Relaxed structures: Bi2Pt2O7

In Bi2Pt2O7, one Pt atom in 8 was replaced by Al, Cr or Ga. All runs used one cell of 44 atoms, in which the atoms and the lattice relaxed.

Bi2Pt2O7 (Fd-3m), relaxed in r2SCAN:
{"group": "Fd-3m", "origin": 2, "cell": {"a": 10.423}, "sites": [["Bi", "16d", 0, 0, 0.5], ["O", "8b", 0.125, 0.125, 0.625], ["O", "48f", 0.0817, 0.375, 0.375], ["Pt", "16c", 0, 0, 0]]}

Bi2Pt2O7 (Fd-3m), relaxed in PBEsol:
{"group": "Fd-3m", "origin": 2, "cell": {"a": 10.393}, "sites": [["Bi", "16d", 0, 0, 0.5], ["O", "8b", 0.125, 0.125, 0.625], ["O", "48f", 0.0819, 0.375, 0.375], ["Pt", "16c", 0, 0, 0]]}

Bi2Pt2O7 (Fd-3m), relaxed in r2SCAN+rVV10:
{"group": "Fd-3m", "origin": 2, "cell": {"a": 10.393}, "sites": [["Bi", "16d", 0, 0, 0.5], ["O", "8b", 0.125, 0.125, 0.625], ["O", "48f", 0.0819, 0.375, 0.375], ["Pt", "16c", 0, 0, 0]]}

Al substituting for Pt in Bi2Pt2O7 (Fd-3m), 1 in 8, relaxed in r2SCAN:
{"group": "P2/m", "cell": {"a": 7.358, "b": 7.313, "c": 10.37, "beta": 90.5}, "sites": [["Al", "1c", 0, 0, 0.5], ["Bi", "1a", 0, 0, 0], ["Bi", "1d", 0.5, 0, 0], ["Bi", "1f", 0, 0.5, 0.5], ["Bi", "1h", 0.5, 0.5, 0.5], ["Bi", "4o", 0.2394, 0.2433, 0.742], ["O", "2m", 0.2444, 0, 0.5745], ["O", "2m", 0.2482, 0, 0.8757], ["O", "2m", 0.2505, 0, 0.1685], ["O", "2n", 0.2488, 0.5, 0.3326], ["O", "2n", 0.249, 0.5, 0.9183], ["O", "2n", 0.2525, 0.5, 0.6238], ["O", "4o", 0.0434, 0.2932, 0.1255], ["O", "4o", 0.0473, 0.1977, 0.3771], ["O", "4o", 0.456, 0.2927, 0.125], ["O", "4o", 0.4584, 0.2066, 0.3747], ["Pt", "1b", 0, 0.5, 0], ["Pt", "1e", 0.5, 0.5, 0], ["Pt", "1g", 0.5, 0, 0.5], ["Pt", "4o", 0.2504, 0.2501, 0.2506]]}

Al substituting for Pt in Bi2Pt2O7 (Fd-3m), 1 in 8, relaxed in PBEsol:
{"group": "P2/m", "cell": {"a": 7.338, "b": 7.296, "c": 10.344, "beta": 90.5}, "sites": [["Al", "1c", 0, 0, 0.5], ["Bi", "1a", 0, 0, 0], ["Bi", "1d", 0.5, 0, 0], ["Bi", "1f", 0, 0.5, 0.5], ["Bi", "1h", 0.5, 0.5, 0.5], ["Bi", "4o", 0.24, 0.2435, 0.7425], ["O", "2m", 0.245, 0, 0.575], ["O", "2m", 0.2484, 0, 0.8758], ["O", "2m", 0.2509, 0, 0.1684], ["O", "2n", 0.249, 0.5, 0.9181], ["O", "2n", 0.2494, 0.5, 0.3326], ["O", "2n", 0.2528, 0.5, 0.6241], ["O", "4o", 0.0438, 0.2931, 0.1253], ["O", "4o", 0.0479, 0.1986, 0.377], ["O", "4o", 0.4569, 0.2927, 0.1252], ["O", "4o", 0.4588, 0.2066, 0.3747], ["Pt", "1b", 0, 0.5, 0], ["Pt", "1e", 0.5, 0.5, 0], ["Pt", "1g", 0.5, 0, 0.5], ["Pt", "4o", 0.2509, 0.2503, 0.2504]]}

Al substituting for Pt in Bi2Pt2O7 (Fd-3m), 1 in 8, relaxed in r2SCAN+rVV10:
{"group": "P2/m", "cell": {"a": 7.338, "b": 7.291, "c": 10.341, "beta": 90.51}, "sites": [["Al", "1c", 0, 0, 0.5], ["Bi", "1a", 0, 0, 0], ["Bi", "1d", 0.5, 0, 0], ["Bi", "1f", 0, 0.5, 0.5], ["Bi", "1h", 0.5, 0.5, 0.5], ["Bi", "4o", 0.2397, 0.2433, 0.7422], ["O", "2m", 0.2442, 0, 0.5744], ["O", "2m", 0.2483, 0, 0.8759], ["O", "2m", 0.2508, 0, 0.1683], ["O", "2n", 0.2489, 0.5, 0.3329], ["O", "2n", 0.249, 0.5, 0.918], ["O", "2n", 0.2526, 0.5, 0.624], ["O", "4o", 0.0433, 0.293, 0.1255], ["O", "4o", 0.0475, 0.1978, 0.3772], ["O", "4o", 0.4565, 0.2927, 0.1251], ["O", "4o", 0.4589, 0.2067, 0.3746], ["Pt", "1b", 0, 0.5, 0], ["Pt", "1e", 0.5, 0.5, 0], ["Pt", "1g", 0.5, 0, 0.5], ["Pt", "4o", 0.2506, 0.2501, 0.2506]]}

Cr substituting for Pt in Bi2Pt2O7 (Fd-3m), 1 in 8, spin-polarized, relaxed in r2SCAN:
{"group": "P2/m", "cell": {"a": 7.362, "b": 7.33, "c": 10.388, "beta": 90.29}, "sites": [["Bi", "1a", 0, 0, 0], ["Bi", "1d", 0.5, 0, 0], ["Bi", "1f", 0, 0.5, 0.5], ["Bi", "1h", 0.5, 0.5, 0.5], ["Bi", "4o", 0.2443, 0.2456, 0.745], ["Cr", "1c", 0, 0, 0.5], ["O", "2m", 0.2478, 0, 0.5769], ["O", "2m", 0.2489, 0, 0.875], ["O", "2m", 0.2502, 0, 0.1684], ["O", "2n", 0.2492, 0.5, 0.3325], ["O", "2n", 0.2495, 0.5, 0.9178], ["O", "2n", 0.2502, 0.5, 0.6241], ["O", "4o", 0.043, 0.2932, 0.1255], ["O", "4o", 0.0471, 0.2011, 0.3763], ["O", "4o", 0.457, 0.2929, 0.1255], ["O", "4o", 0.4573, 0.207, 0.375], ["Pt", "1b", 0, 0.5, 0], ["Pt", "1e", 0.5, 0.5, 0], ["Pt", "1g", 0.5, 0, 0.5], ["Pt", "4o", 0.2499, 0.2502, 0.2504]]}

Cr substituting for Pt in Bi2Pt2O7 (Fd-3m), 1 in 8, spin-polarized, relaxed in PBEsol:
{"group": "P2/m", "cell": {"a": 7.334, "b": 7.309, "c": 10.356, "beta": 90.3}, "sites": [["Bi", "1a", 0, 0, 0], ["Bi", "1d", 0.5, 0, 0], ["Bi", "1f", 0, 0.5, 0.5], ["Bi", "1h", 0.5, 0.5, 0.5], ["Bi", "4o", 0.245, 0.2461, 0.7457], ["Cr", "1c", 0, 0, 0.5], ["O", "2m", 0.2453, 0, 0.5744], ["O", "2m", 0.2491, 0, 0.875], ["O", "2m", 0.2509, 0, 0.1683], ["O", "2n", 0.2486, 0.5, 0.3332], ["O", "2n", 0.2495, 0.5, 0.9169], ["O", "2n", 0.2502, 0.5, 0.6248], ["O", "4o", 0.0426, 0.2932, 0.1259], ["O", "4o", 0.0481, 0.1988, 0.3779], ["O", "4o", 0.4581, 0.2931, 0.1261], ["O", "4o", 0.4586, 0.2069, 0.3748], ["Pt", "1b", 0, 0.5, 0], ["Pt", "1e", 0.5, 0.5, 0], ["Pt", "1g", 0.5, 0, 0.5], ["Pt", "4o", 0.2503, 0.2499, 0.2509]]}

Cr substituting for Pt in Bi2Pt2O7 (Fd-3m), 1 in 8, spin-polarized, relaxed in r2SCAN+rVV10:
{"group": "P2/m", "cell": {"a": 7.341, "b": 7.308, "c": 10.358, "beta": 90.29}, "sites": [["Bi", "1a", 0, 0, 0], ["Bi", "1d", 0.5, 0, 0], ["Bi", "1f", 0, 0.5, 0.5], ["Bi", "1h", 0.5, 0.5, 0.5], ["Bi", "4o", 0.2445, 0.2457, 0.7451], ["Cr", "1c", 0, 0, 0.5], ["O", "2m", 0.2476, 0, 0.5768], ["O", "2m", 0.249, 0, 0.8751], ["O", "2m", 0.2504, 0, 0.1682], ["O", "2n", 0.2492, 0.5, 0.3327], ["O", "2n", 0.2494, 0.5, 0.9175], ["O", "2n", 0.2502, 0.5, 0.6242], ["O", "4o", 0.0429, 0.293, 0.1255], ["O", "4o", 0.0472, 0.201, 0.3765], ["O", "4o", 0.4574, 0.2928, 0.1257], ["O", "4o", 0.4577, 0.2071, 0.375], ["Pt", "1b", 0, 0.5, 0], ["Pt", "1e", 0.5, 0.5, 0], ["Pt", "1g", 0.5, 0, 0.5], ["Pt", "4o", 0.25, 0.2502, 0.2505]]}

Ga substituting for Pt in Bi2Pt2O7 (Fd-3m), 1 in 8, relaxed in r2SCAN:
{"group": "P2/m", "cell": {"a": 7.374, "b": 7.329, "c": 10.393, "beta": 90.56}, "sites": [["Bi", "1a", 0, 0, 0], ["Bi", "1d", 0.5, 0, 0], ["Bi", "1f", 0, 0.5, 0.5], ["Bi", "1h", 0.5, 0.5, 0.5], ["Bi", "4o", 0.2416, 0.2445, 0.7435], ["Ga", "1c", 0, 0, 0.5], ["O", "2m", 0.2477, 0, 0.8757], ["O", "2m", 0.2497, 0, 0.5795], ["O", "2m", 0.2502, 0, 0.1682], ["O", "2n", 0.2489, 0.5, 0.919], ["O", "2n", 0.2507, 0.5, 0.3313], ["O", "2n", 0.253, 0.5, 0.6237], ["O", "4o", 0.0442, 0.2933, 0.1245], ["O", "4o", 0.0464, 0.204, 0.3742], ["O", "4o", 0.4567, 0.2926, 0.1247], ["O", "4o", 0.4568, 0.207, 0.3751], ["Pt", "1b", 0, 0.5, 0], ["Pt", "1e", 0.5, 0.5, 0], ["Pt", "1g", 0.5, 0, 0.5], ["Pt", "4o", 0.2506, 0.2509, 0.2495]]}

Ga substituting for Pt in Bi2Pt2O7 (Fd-3m), 1 in 8, relaxed in PBEsol:
{"group": "P2/m", "cell": {"a": 7.354, "b": 7.312, "c": 10.368, "beta": 90.56}, "sites": [["Bi", "1a", 0, 0, 0], ["Bi", "1d", 0.5, 0, 0], ["Bi", "1f", 0, 0.5, 0.5], ["Bi", "1h", 0.5, 0.5, 0.5], ["Bi", "4o", 0.2421, 0.2448, 0.7439], ["Ga", "1c", 0, 0, 0.5], ["O", "2m", 0.2479, 0, 0.8759], ["O", "2m", 0.2505, 0, 0.5801], ["O", "2m", 0.2505, 0, 0.168], ["O", "2n", 0.2488, 0.5, 0.9189], ["O", "2n", 0.2514, 0.5, 0.3312], ["O", "2n", 0.2532, 0.5, 0.624], ["O", "4o", 0.0445, 0.2932, 0.1243], ["O", "4o", 0.047, 0.2052, 0.3739], ["O", "4o", 0.4571, 0.207, 0.375], ["O", "4o", 0.4575, 0.2926, 0.1248], ["Pt", "1b", 0, 0.5, 0], ["Pt", "1e", 0.5, 0.5, 0], ["Pt", "1g", 0.5, 0, 0.5], ["Pt", "4o", 0.251, 0.2511, 0.2493]]}

Ga substituting for Pt in Bi2Pt2O7 (Fd-3m), 1 in 8, relaxed in r2SCAN+rVV10:
{"group": "P2/m", "cell": {"a": 7.353, "b": 7.307, "c": 10.363, "beta": 90.58}, "sites": [["Bi", "1a", 0, 0, 0], ["Bi", "1d", 0.5, 0, 0], ["Bi", "1f", 0, 0.5, 0.5], ["Bi", "1h", 0.5, 0.5, 0.5], ["Bi", "4o", 0.2418, 0.2446, 0.7436], ["Ga", "1c", 0, 0, 0.5], ["O", "2m", 0.2477, 0, 0.8759], ["O", "2m", 0.2496, 0, 0.5794], ["O", "2m", 0.2505, 0, 0.168], ["O", "2n", 0.2488, 0.5, 0.9188], ["O", "2n", 0.2507, 0.5, 0.3315], ["O", "2n", 0.2532, 0.5, 0.6238], ["O", "4o", 0.044, 0.2931, 0.1245], ["O", "4o", 0.0466, 0.204, 0.3743], ["O", "4o", 0.4571, 0.2925, 0.1248], ["O", "4o", 0.4573, 0.2071, 0.375], ["Pt", "1b", 0, 0.5, 0], ["Pt", "1e", 0.5, 0.5, 0], ["Pt", "1g", 0.5, 0, 0.5], ["Pt", "4o", 0.2507, 0.2509, 0.2495]]}
